Relaxed structures: SnHf3O8

Biaxial strain was applied to SnHf3O8 in the (10-10) plane. Positive strain is tensile. The atoms and the rest of the lattice relaxed, so that the only stress is the imposed one.

SnHf3O8 (P3m1), -1% biaxial strain in the (10-10) plane, relaxed in PBEsol (VASP):
{"group": "Cm", "cell": {"a": 11.08, "b": 6.243, "c": 10.188, "beta": 90.11}, "sites": [["Hf", "2a", 0.168, 0.5, 0.562], ["Hf", "2a", 0.1687, 0.5, 0.9402], ["Hf", "2a", 0.4978, 0.5, 0.4377], ["O", "2a", 0.1677, 0.5, 0.7513], ["O", "2a", 0.3333, 0.5, 0.501], ["O", "2a", 0.3342, 0.5, 0.9984], ["O", "2a", 0.4968, 0.5, 0.2495], ["O", "4b", 0.083, 0.2497, 0.5002], ["O", "4b", 0.0844, 0.2498, 0.9997], ["Sn", "2a", 0.4988, 0.5, 0.0604]]}

SnHf3O8 (P3m1), -2% biaxial strain in the (10-10) plane, relaxed in PBEsol (VASP):
{"group": "Cm", "cell": {"a": 11.233, "b": 6.18, "c": 10.085, "beta": 90.21}, "sites": [["Hf", "2a", 0.1685, 0.5, 0.5608], ["Hf", "2a", 0.1713, 0.5, 0.9416], ["Hf", "2a", 0.4952, 0.5, 0.4388], ["O", "2a", 0.1666, 0.5, 0.7514], ["O", "2a", 0.3328, 0.5, 0.503], ["O", "2a", 0.3367, 0.5, 0.9942], ["O", "2a", 0.4911, 0.5, 0.2494], ["O", "4b", 0.0826, 0.2496, 0.499], ["O", "4b", 0.0871, 0.2493, 0.0018], ["Sn", "2a", 0.4983, 0.5, 0.059]]}

SnHf3O8 (P3m1), -3% biaxial strain in the (10-10) plane, relaxed in PBEsol (VASP):
{"group": "Cm", "cell": {"a": 11.389, "b": 6.117, "c": 9.982, "beta": 90.29}, "sites": [["Hf", "2a", 0.1706, 0.5, 0.5594], ["Hf", "2a", 0.1722, 0.5, 0.943], ["Hf", "2a", 0.4941, 0.5, 0.4403], ["O", "2a", 0.1713, 0.5, 0.7515], ["O", "2a", 0.3327, 0.5, 0.5009], ["O", "2a", 0.3351, 0.5, 0.9984], ["O", "2a", 0.4924, 0.5, 0.2496], ["O", "4b", 0.0824, 0.2497, 0.5003], ["O", "4b", 0.0853, 0.2492, 0.9994], ["Sn", "2a", 0.4963, 0.5, 0.0576]]}
